Relaxed structures: WAs2

The amount of Ta in WAs2 was varied, by putting it in place of one W atom in cells of 36, 18 and 12 atoms. In each cell the atoms and the lattice relaxed.

WAs2 (C2/m), relaxed in optB88-vdW (VASP):
{"group": "C2/m", "cell": {"a": 9.224, "b": 3.378, "c": 7.757, "beta": 119.32}, "sites": [["As", "4i", 0.096, 0.5, 0.8908], ["As", "4i", 0.1461, 0, 0.5339], ["W", "4i", 0.1515, 0, 0.2002]]}

Ta substituting for W in WAs2 (C2/m), 8.33% Ta, relaxed in r2SCAN (our DFT code):
36
Lattice="0.7582 5.0403 6.7139 0.7582 -5.0403 6.7139 9.0995 0 0.0128" pbc="T T T"
As 3.301 0 0.74
Ta 0.656 0 1.32
As 6.005 0 3.143
As 1.459 -1.695 3.157
As 1.459 1.695 3.157
As 3.857 -1.689 3.575
As 8.401 0 3.592
As 3.857 1.689 3.575
W 4.69 -3.35 5.371
W 9.222 -1.696 5.385
W 4.671 0 5.36
W 9.222 1.696 5.385
W 4.69 3.35 5.371
As 2.05 -3.341 6.006
As 6.582 -1.671 6.002
As 2.028 0 6.001
As 6.582 1.671 6.002
As 2.05 3.341 6.006
As 8.561 -3.337 7.422
As 4.023 -1.673 7.435
As 8.574 0 7.449
As 4.023 1.673 7.435
As 8.561 3.337 7.422
W 5.937 -3.343 8.066
W 1.389 -1.67 8.07
W 5.931 0 8.075
W 1.389 1.67 8.07
W 5.937 3.343 8.066
As 6.761 -1.681 9.864
As 2.214 0 9.866
As 6.761 1.681 9.864
As 9.162 -1.679 10.297
As 4.616 0 10.305
As 9.162 1.679 10.297
W 9.956 0 12.082
As 7.349 0 12.698

Ta substituting for W in WAs2 (C2/m), 8.33% Ta, relaxed in PBEsol (our DFT code):
36
Lattice="0.7737 4.9634 6.6996 0.7737 -4.9634 6.6996 9.0814 0 0.0359" pbc="T T T"
As 3.278 0 0.755
Ta 0.65 0 1.32
As 1.462 -1.668 3.152
As 5.999 0 3.154
As 1.462 1.668 3.152
As 3.859 -1.663 3.578
As 8.395 0 3.611
As 3.859 1.663 3.578
W 4.694 -3.305 5.374
W 9.219 -1.67 5.402
W 4.673 0 5.366
W 9.219 1.67 5.402
W 4.694 3.305 5.374
As 2.074 -3.296 5.978
As 6.598 -1.648 5.992
As 2.055 0 5.977
As 6.598 1.648 5.992
As 2.074 3.296 5.978
As 8.548 -3.293 7.444
As 4.021 -1.651 7.44
As 4.021 1.651 7.44
As 8.548 3.293 7.444
As 8.56 0 7.466
W 1.404 -1.647 8.047
W 1.404 1.647 8.047
W 5.946 -3.297 8.059
W 5.94 0 8.062
W 5.946 3.297 8.059
As 2.234 0 9.842
As 6.773 -1.655 9.855
As 6.773 1.655 9.855
As 9.171 -1.653 10.296
As 4.633 0 10.287
As 9.171 1.653 10.296
W 9.979 0 12.078
As 7.385 0 12.68

Ta substituting for W in WAs2 (C2/m), 16.7% Ta, relaxed in r2SCAN (our DFT code):
18
Lattice="4.5601 -5.0567 0.012 -4.5601 -5.0567 -0.012 3.7921 0 -6.702" pbc="T T T"
As 2.492 -8.412 -6.008
As 2.539 -5.057 -5.961
As 2.492 -1.702 -6.008
W 4.43 -6.745 -5.353
Ta -0.114 -5.057 -5.392
W 4.43 -3.368 -5.353
As 0.697 -6.76 -3.558
As 5.254 -5.057 -3.556
As 0.697 -3.354 -3.558
As 3.103 -6.751 -3.133
As -1.462 -5.057 -3.121
As 3.103 -3.363 -3.133
W 3.883 -5.057 -1.355
W -0.63 -6.766 -1.338
W -0.63 -3.347 -1.338
As 1.285 -8.417 -0.708
As 1.274 -5.057 -0.736
As 1.285 -1.696 -0.708

Ta substituting for W in WAs2 (C2/m), 16.7% Ta, relaxed in PBEsol (our DFT code):
18
Lattice="4.5507 -4.972 0.0229 -4.5507 -4.972 -0.0229 3.7683 0 -6.6826" pbc="T T T"
As 2.459 -8.273 -5.976
As 2.459 -1.671 -5.976
As 2.5 -4.972 -5.939
Ta -0.134 -4.972 -5.386
W 4.404 -6.631 -5.338
W 4.404 -3.313 -5.338
As 0.687 -6.644 -3.552
As 0.687 -3.3 -3.552
As 5.235 -4.972 -3.538
As 3.089 -6.637 -3.12
As -1.464 -4.972 -3.121
As 3.089 -3.307 -3.12
W -0.63 -6.647 -1.333
W 3.884 -4.972 -1.34
W -0.63 -3.297 -1.333
As 1.294 -8.279 -0.721
As 1.288 -4.972 -0.738
As 1.294 -1.665 -0.721

Ta substituting for W in WAs2 (C2/m), 25% Ta, relaxed in r2SCAN (our DFT code):
12
Lattice="-4.5771 1.687 -0.0198 0.004 6.759 -0.0043 -0.7818 -1.6859 -6.7095" pbc="T T T"
As -2.058 0.019 -6.014
As -2.076 3.365 -6.009
W -4.707 3.374 -5.379
Ta -4.693 6.761 -5.421
As -3.886 1.702 -3.571
As -3.875 5.057 -3.578
As -1.466 1.698 -3.136
As -1.469 5.062 -3.133
W -0.68 0.01 -1.359
W -0.635 3.375 -1.331
As -3.287 3.398 -0.722
As -3.298 6.741 -0.75

Ta substituting for W in WAs2 (C2/m), 25% Ta, relaxed in PBEsol (our DFT code):
12
Lattice="-4.5671 1.6542 -0.0286 0.0038 6.6273 -0.0045 -0.7928 -1.6528 -6.7113" pbc="T T T"
As -2.081 0.016 -6.004
As -2.1 3.304 -5.999
W -4.713 3.312 -5.391
Ta -4.701 6.627 -5.427
As -3.882 1.667 -3.579
As -3.874 4.959 -3.582
As -1.469 1.667 -3.142
As -1.47 4.962 -3.138
W -0.668 0.007 -1.358
W -0.633 3.311 -1.33
As -3.276 6.613 -0.77
As -3.269 3.327 -0.748

Ta substituting for W in WAs2 (C2/m), 25% Ta, relaxed in optB88-vdW (VASP):
12
Lattice="-4.6479 1.6985 -0.0318 0.0043 6.806 -0.0043 -0.8112 -1.6976 -6.7614" pbc="T T T"
As -2.11 0.017 -6.046
As -2.127 3.391 -6.044
Ta -4.782 6.808 -5.478
W -4.798 3.397 -5.438
As -3.957 1.711 -3.617
As -3.944 5.092 -3.624
As -1.497 1.712 -3.157
As -1.497 5.097 -3.151
W -0.69 0.013 -1.364
W -0.643 3.395 -1.336
As -3.335 3.419 -0.753
As -3.348 6.789 -0.778
